Relaxed structures: SiO2

Films of SiO2 with (110) faces were cut to different thicknesses. Each has the bulk's composition, and bare surfaces. The in-plane lattice was held at the bulk's, and all atoms relaxed.

The (110) surface of SiO2 (C2221), 4.4 Å film, relaxed in PBE (VASP):
12
Lattice="8.3793 0 0 0 5.1255 0 0 0 16.4999" pbc="T T F"
O 0.326 1.239 7.106
O 3.862 1.242 7.107
O 6.284 2.409 7.626
Si 4.739 2.283 8.088
Si 7.829 2.281 8.088
O 0.001 3.802 8.25
O 4.191 3.805 8.25
Si 0.55 0.199 8.412
Si 3.64 0.202 8.412
O 2.095 0.074 8.874
O 4.516 1.243 9.394
O 8.052 1.24 9.393

The (110) surface of SiO2 (C2221), 13.2 Å film, relaxed in PBE (VASP):
36
Lattice="8.3793 0 0 0 5.1255 0 0 0 25.2822" pbc="T T F"
O 0.781 2.336 6.591
O 6.41 2.281 7.192
O 4.14 0.816 7.558
Si 4.919 2.195 7.611
Si 8.101 2.494 7.697
O 4.04 3.4 8.124
O 7.886 3.944 8.489
Si 3.55 4.875 8.677
O 1.974 4.947 8.828
O 8.139 1.414 8.981
Si 0.381 5.07 9.237
O 4.357 0.084 10.042
O 0.352 4.811 10.865
Si 4.648 4.881 11.624
O 6.246 4.936 11.849
O 4.069 3.393 11.927
Si 7.827 5.099 12.175
O 3.878 0.84 12.545
O 8.067 1.482 12.737
Si 3.637 2.348 13.107
O 2.056 2.511 13.433
O 8.259 4.054 13.355
Si 0.459 2.566 13.659
O 4.542 2.636 14.417
O 0.167 2.237 15.24
Si 4.571 2.377 16.046
O 3.95 0.908 16.301
O 6.164 2.5 16.454
Si 7.739 2.572 16.605
O 3.696 3.503 16.794
O 8.23 4.047 17.158
Si 3.912 4.953 17.586
Si 0.73 0.126 17.671
O 8.329 1.506 17.724
O 2.22 0.04 18.09
O 4.971 5.111 18.691
